Relaxed structures: Mg2CoH5

One point defect at a time was put into Mg2CoH5: H vacancy (site 2 of 2); Mg-on-Co antisite. The perfect cell has 32 atoms. Its lattice was held, and the atoms relaxed.

Mg2CoH5 (P4/nmm), relaxed in r2SCAN (VASP):
{"group": "P4/nmm", "origin": 2, "cell": {"a": 4.406, "c": 6.52}, "sites": [["Co", "2c", 0.25, 0.25, 0.2423], ["H", "2c", 0.25, 0.25, 0.0053], ["H", "8j", 0.0085, 0.0085, 0.2708], ["Mg", "2a", 0.25, 0.75, 0], ["Mg", "2b", 0.25, 0.75, 0.5]]}

Mg2CoH5 (P4/nmm), relaxed in MS1 (VASP):
{"group": "P4/nmm", "origin": 2, "cell": {"a": 4.406, "c": 6.545}, "sites": [["Co", "2c", 0.25, 0.25, 0.7577], ["H", "2c", 0.25, 0.25, 0.9956], ["H", "8j", 0.0066, 0.0066, 0.7301], ["Mg", "2a", 0.25, 0.75, 0], ["Mg", "2b", 0.25, 0.75, 0.5]]}

A neutral H vacancy (site 2 of 2) in Mg2CoH5 (P4/nmm), 32-atom cell, spin-polarized, relaxed in r2SCAN (VASP):
31
Lattice="-4.4058 4.4058 0 -4.4058 -4.4058 0 4.4058 0 6.5199" pbc="T T T"
Mg -2.2 -2.184 0.031
Mg -4.387 0.003 0.031
H -2.229 -0.026 0.045
Mg -0.006 0.018 0.018
Mg -2.185 2.196 0.018
H -6.586 0.023 0.05
Co -6.612 -0.003 1.591
Co -2.171 0.032 1.582
H -3.257 -3.326 1.749
H -5.529 -1.054 1.749
H -1.088 1.115 1.691
H -3.276 3.333 1.741
H -1.227 -1.143 1.782
H -3.346 0.976 1.782
H -5.557 1.052 1.819
Mg -0.014 0.001 3.227
Mg -2.202 2.188 3.227
Mg -2.223 -2.189 3.254
Mg -4.392 -0.02 3.254
H 1.067 -1.136 4.671
H -1.059 1.144 4.731
H -1.059 -3.262 4.786
H -3.334 -1.131 4.84
H -1.061 -1.131 4.774
H -3.334 1.142 4.774
H 1.068 1.139 4.752
H -1.064 3.271 4.752
Co 0.009 -2.194 4.93
Co 0.004 2.206 4.933
H 0.06 -2.143 6.471
H -0.026 2.177 6.472

A neutral H vacancy (site 2 of 2) in Mg2CoH5 (P4/nmm), 32-atom cell, spin-polarized, relaxed in PBEsol (VASP):
31
Lattice="-4.399 4.399 0 -4.399 -4.399 0 4.399 0 6.5095" pbc="T T T"
Mg -2.2 -2.181 0.029
H -6.585 0.013 0.04
Mg -4.38 -0.001 0.029
H -2.23 -0.03 0.04
Mg -0.011 0.012 0.018
Mg -2.187 2.189 0.018
Co -6.601 -0.003 1.587
Co -2.162 0.037 1.578
H -3.263 -3.314 1.733
H -5.513 -1.063 1.733
H -1.076 1.123 1.699
H -3.278 3.321 1.737
H -1.201 -1.139 1.769
H -3.339 0.998 1.769
H -5.536 1.062 1.792
Mg -2.224 -2.18 3.241
Mg -4.379 -0.024 3.241
Mg -0.02 0.003 3.226
Mg -2.196 2.179 3.226
H -1.068 -3.267 4.749
H 1.075 -1.125 4.696
H 1.074 1.127 4.749
H -1.072 3.274 4.749
H -3.32 -1.12 4.825
H -1.07 -1.121 4.781
H -3.321 1.13 4.781
H -1.068 1.132 4.754
Co 0.006 -2.193 4.923
Co 0.004 2.204 4.929
H 0.039 -2.16 6.468
H -0.012 2.187 6.475

A neutral H vacancy (site 2 of 2) in Mg2CoH5 (P4/nmm), 32-atom cell, spin-polarized, relaxed in MS1 (VASP):
31
Lattice="-4.4064 4.4064 0 -4.4064 -4.4064 0 4.4064 0 6.5452" pbc="T T T"
Mg -4.412 -4.389 0.014
Mg -6.592 -2.209 0.014
Mg -2.202 -2.188 0.035
H -6.576 0.034 0.044
Mg -4.391 0.001 0.035
H -2.229 -0.026 0.034
Co -6.614 -0.005 1.597
Co -2.176 0.027 1.592
H -3.269 -3.319 1.747
H -5.522 -1.066 1.747
H -1.079 1.124 1.682
H -3.288 3.322 1.723
H -1.208 -1.148 1.771
H -3.351 0.995 1.771
H -5.552 1.058 1.833
Mg -0.004 0.001 3.242
Mg -2.202 2.199 3.242
Mg -2.226 -2.191 3.263
Mg -4.394 -0.023 3.263
H 1.076 -1.127 4.694
H -1.07 1.133 4.745
H -1.069 -3.272 4.831
H -1.071 -1.124 4.795
H -3.327 1.132 4.795
H 1.077 1.132 4.78
H -1.071 3.28 4.78
Co 0.008 -2.195 4.948
H -3.328 -1.125 4.891
Co 0 2.203 4.957
H 0.07 -2.133 6.501
H -0.044 2.16 6.509

A neutral Mg-on-Co antisite in Mg2CoH5 (P4/nmm), 32-atom cell, spin-polarized, relaxed in r2SCAN (VASP):
{"group": "I4mm", "cell": {"a": 6.231, "c": 13.04}, "sites": [["Co", "2a", 0, 0, 0.3663], ["Co", "4b", 0, 0.5, 0.1321], ["H", "2a", 0, 0, 0.2476], ["H", "2a", 0, 0, 0.7481], ["H", "4b", 0, 0.5, 0.2498], ["H", "8d", 0, 0.2405, 0.3782], ["H", "8d", 0, 0.2548, 0.1107], ["H", "8d", 0, 0.2555, 0.6113], ["H", "8d", 0, 0.2797, 0.911], ["Mg", "2a", 0, 0, 0.8838], ["Mg", "8c", 0.2341, 0.2341, 0.5003], ["Mg", "8c", 0.238, 0.238, 0.236]]}

A neutral Mg-on-Co antisite in Mg2CoH5 (P4/nmm), 32-atom cell, spin-polarized, relaxed in PBEsol (VASP):
{"group": "I4mm", "cell": {"a": 6.221, "c": 13.019}, "sites": [["Co", "2a", 0, 0, 0.368], ["Co", "4b", 0, 0.5, 0.1313], ["H", "2a", 0, 0, 0.2485], ["H", "2a", 0, 0, 0.7441], ["H", "4b", 0, 0.5, 0.2499], ["H", "8d", 0, 0.2428, 0.3793], ["H", "8d", 0, 0.2528, 0.6172], ["H", "8d", 0, 0.2548, 0.109], ["H", "8d", 0, 0.2879, 0.9006], ["Mg", "2a", 0, 0, 0.8833], ["Mg", "8c", 0.2347, 0.2347, 0.5018], ["Mg", "8c", 0.2405, 0.2405, 0.2406]]}

A neutral Mg-on-Co antisite in Mg2CoH5 (P4/nmm), 32-atom cell, spin-polarized, relaxed in MS1 (VASP):
{"group": "I4mm", "cell": {"a": 6.232, "c": 13.09}, "sites": [["Co", "2a", 0, 0, 0.3661], ["Co", "4b", 0, 0.5, 0.1319], ["H", "2a", 0, 0, 0.247], ["H", "2a", 0, 0, 0.7481], ["H", "4b", 0, 0.5, 0.2501], ["H", "8d", 0, 0.2421, 0.3778], ["H", "8d", 0, 0.2526, 0.112], ["H", "8d", 0, 0.2537, 0.6106], ["H", "8d", 0, 0.2804, 0.9109], ["Mg", "2a", 0, 0, 0.8841], ["Mg", "8c", 0.2342, 0.2342, 0.5001], ["Mg", "8c", 0.2385, 0.2385, 0.2362]]}
